Relaxed structures: InGaSb2

Shear strain was applied to InGaSb2 between [010] and [100]. The strain is the decrease of the right angle between them, in hundredths of a radian. Indices refer to the conventional cell of the ordered crystal (C222). On the tetragonal axes of the simpler crystal in which Ga and In aren't told apart, [010] is of the type <110> and [100] is of the type <001>. Only the atoms relaxed in the strained cells.

InGaSb2 (C222), +1.5% shear strain between [010] and [100], relaxed in PBEsol (VASP):
{"group": "P2", "cell": {"a": 3.167, "b": 7.94, "c": 11.923, "beta": 96.77}, "sites": [["Ga", "1c", 0.5, 0.5007, 0], ["Ga", "2e", 0.338, 0.0006, 0.6758], ["In", "1a", 0, 0.0007, 0], ["In", "2e", 0.1705, 0.5005, 0.3427], ["Sb", "1b", 0, 0.2218, 0.5], ["Sb", "1d", 0.5, 0.7768, 0.5], ["Sb", "2e", 0.1914, 0.7451, 0.8332], ["Sb", "2e", 0.3587, 0.2539, 0.1669]]}

InGaSb2 (C222), +3% shear strain between [010] and [100], relaxed in PBEsol (VASP):
{"group": "P2", "cell": {"a": 3.168, "b": 7.94, "c": 11.901, "beta": 95.93}, "sites": [["Ga", "1c", 0.5, 0.5011, 0], ["Ga", "2e", 0.3379, 0.001, 0.6758], ["In", "1a", 0, 0.0017, 0], ["In", "2e", 0.1685, 0.5012, 0.3427], ["Sb", "1b", 0, 0.221, 0.5], ["Sb", "1d", 0.5, 0.7761, 0.5], ["Sb", "2e", 0.1911, 0.7446, 0.8333], ["Sb", "2e", 0.3589, 0.2533, 0.1671]]}

InGaSb2 (C222), +4.5% shear strain between [010] and [100], relaxed in PBEsol (VASP):
{"group": "P2", "cell": {"a": 3.168, "b": 7.94, "c": 11.879, "beta": 95.08}, "sites": [["Ga", "1c", 0.5, 0.5018, 0], ["Ga", "2e", 0.3382, 0.0016, 0.6758], ["In", "1a", 0, 0.0025, 0], ["In", "2e", 0.1677, 0.5017, 0.3428], ["Sb", "1b", 0, 0.2202, 0.5], ["Sb", "1d", 0.5, 0.7754, 0.5], ["Sb", "2e", 0.1907, 0.744, 0.8334], ["Sb", "2e", 0.359, 0.2528, 0.1671]]}
